Relaxed structures: Al4SbAs3

Biaxial strain was applied to Al4SbAs3 in the (001) plane. Positive strain is tensile. The atoms and the rest of the lattice relaxed, so that the only stress is the imposed one.

Al4SbAs3 (P-43m), +2.25% biaxial strain in the (001) plane, relaxed in PBEsol (GPAW):
{"group": "P-42m", "cell": {"a": 5.934, "c": 5.666}, "sites": [["Al", "4n", 0.2414, 0.2414, 0.259], ["As", "1a", 0, 0, 0], ["As", "2f", 0, 0.5, 0.5], ["Sb", "1d", 0.5, 0.5, 0]]}

Al4SbAs3 (P-43m), +2.25% biaxial strain in the (001) plane, other dimensions held, relaxed in PBEsol (GPAW):
{"group": "P-42m", "cell": {"a": 5.934, "c": 5.803}, "sites": [["Al", "4n", 0.2414, 0.2414, 0.2587], ["As", "1a", 0, 0, 0], ["As", "2f", 0, 0.5, 0.5], ["Sb", "1d", 0.5, 0.5, 0]]}
